Relaxed structures: Nb2MoRu9

One point defect at a time was put into Nb2MoRu9: Ru-on-Nb antisite; Mo vacancy. The perfect cell has 48 atoms. Its lattice was held, and the atoms relaxed.

Nb2MoRu9 (P4/mmm), relaxed in PBEsol:
{"group": "P4/mmm", "cell": {"a": 3.836, "c": 11.528}, "sites": [["Mo", "1b", 0, 0, 0.5], ["Nb", "2g", 0, 0, 0.166], ["Ru", "1d", 0.5, 0.5, 0.5], ["Ru", "2f", 0, 0.5, 0], ["Ru", "2h", 0.5, 0.5, 0.1686], ["Ru", "4i", 0, 0.5, 0.3381]]}

Nb2MoRu9 (P4/mmm), relaxed in r2SCAN+D3(BJ):
{"group": "P4/mmm", "cell": {"a": 3.84, "c": 11.545}, "sites": [["Mo", "1b", 0, 0, 0.5], ["Nb", "2g", 0, 0, 0.166], ["Ru", "1d", 0.5, 0.5, 0.5], ["Ru", "2f", 0, 0.5, 0], ["Ru", "2h", 0.5, 0.5, 0.1687], ["Ru", "4i", 0, 0.5, 0.3383]]}

A neutral Ru-on-Nb antisite in Nb2MoRu9 (P4/mmm), 48-atom cell, relaxed in r2SCAN:
{"group": "I4mm", "cell": {"a": 7.711, "c": 23.171}, "sites": [["Mo", "2a", 0, 0, 0.2475], ["Mo", "2a", 0, 0, 0.7508], ["Mo", "4b", 0, 0.5, 0.2501], ["Nb", "2a", 0, 0, 0.082], ["Nb", "2a", 0, 0, 0.5849], ["Nb", "2a", 0, 0, 0.9172], ["Nb", "4b", 0, 0.5, 0.0832], ["Nb", "4b", 0, 0.5, 0.4169], ["Ru", "2a", 0, 0, 0.4168], ["Ru", "8c", 0.2447, 0.2447, 0.4157], ["Ru", "8c", 0.2493, 0.2493, 0.5839], ["Ru", "8c", 0.2497, 0.2497, 0.2505], ["Ru", "8d", 0, 0.243, 0.4978], ["Ru", "8d", 0, 0.2442, 0.3327], ["Ru", "8d", 0, 0.25, 0.8314], ["Ru", "8d", 0, 0.2506, 0.1692], ["Ru", "8d", 0, 0.2509, 0.6697], ["Ru", "8d", 0, 0.251, 0.9994]]}

A neutral Ru-on-Nb antisite in Nb2MoRu9 (P4/mmm), 48-atom cell, relaxed in PBEsol:
{"group": "I4mm", "cell": {"a": 7.672, "c": 23.057}, "sites": [["Mo", "2a", 0, 0, 0.248], ["Mo", "2a", 0, 0, 0.7508], ["Mo", "4b", 0, 0.5, 0.25], ["Nb", "2a", 0, 0, 0.0821], ["Nb", "2a", 0, 0, 0.5847], ["Nb", "2a", 0, 0, 0.9171], ["Nb", "4b", 0, 0.5, 0.0833], ["Nb", "4b", 0, 0.5, 0.4169], ["Ru", "2a", 0, 0, 0.4167], ["Ru", "8c", 0.2451, 0.2451, 0.4157], ["Ru", "8c", 0.2495, 0.2495, 0.5838], ["Ru", "8c", 0.2497, 0.2497, 0.2504], ["Ru", "8d", 0, 0.2437, 0.4979], ["Ru", "8d", 0, 0.2448, 0.3327], ["Ru", "8d", 0, 0.2501, 0.8315], ["Ru", "8d", 0, 0.2505, 0.169], ["Ru", "8d", 0, 0.2507, 0.6694], ["Ru", "8d", 0, 0.2508, 0.9995]]}

A neutral Mo vacancy in Nb2MoRu9 (P4/mmm), 48-atom cell, relaxed in r2SCAN:
{"group": "I4/mmm", "cell": {"a": 7.711, "c": 23.171}, "sites": [["Mo", "2b", 0, 0, 0.5], ["Mo", "4c", 0, 0.5, 0], ["Nb", "4e", 0, 0, 0.1701], ["Nb", "4e", 0, 0, 0.3315], ["Nb", "8g", 0, 0.5, 0.1632], ["Ru", "8h", 0.247, 0.247, 0], ["Ru", "16m", 0.2498, 0.2498, 0.1653], ["Ru", "16n", 0, 0.2406, 0.0781], ["Ru", "16n", 0, 0.2471, 0.4193], ["Ru", "16n", 0, 0.2527, 0.2509]]}

A neutral Mo vacancy in Nb2MoRu9 (P4/mmm), 48-atom cell, relaxed in PBEsol:
{"group": "I4/mmm", "cell": {"a": 7.672, "c": 23.057}, "sites": [["Mo", "2b", 0, 0, 0.5], ["Mo", "4c", 0, 0.5, 0], ["Nb", "4e", 0, 0, 0.1695], ["Nb", "4e", 0, 0, 0.3317], ["Nb", "8g", 0, 0.5, 0.1636], ["Ru", "8h", 0.2472, 0.2472, 0], ["Ru", "16m", 0.2499, 0.2499, 0.1654], ["Ru", "16n", 0, 0.2417, 0.0785], ["Ru", "16n", 0, 0.2477, 0.4192], ["Ru", "16n", 0, 0.2524, 0.2507]]}

A neutral Mo vacancy in Nb2MoRu9 (P4/mmm), 48-atom cell, relaxed in r2SCAN+D3(BJ):
{"group": "I4/mmm", "cell": {"a": 7.68, "c": 23.09}, "sites": [["Mo", "2b", 0, 0, 0.5], ["Mo", "4c", 0, 0.5, 0], ["Nb", "4e", 0, 0, 0.17], ["Nb", "4e", 0, 0, 0.3316], ["Nb", "8g", 0, 0.5, 0.1633], ["Ru", "8h", 0.2467, 0.2467, 0], ["Ru", "16m", 0.2497, 0.2497, 0.1653], ["Ru", "16n", 0, 0.2405, 0.0781], ["Ru", "16n", 0, 0.2473, 0.4192], ["Ru", "16n", 0, 0.2526, 0.2509]]}
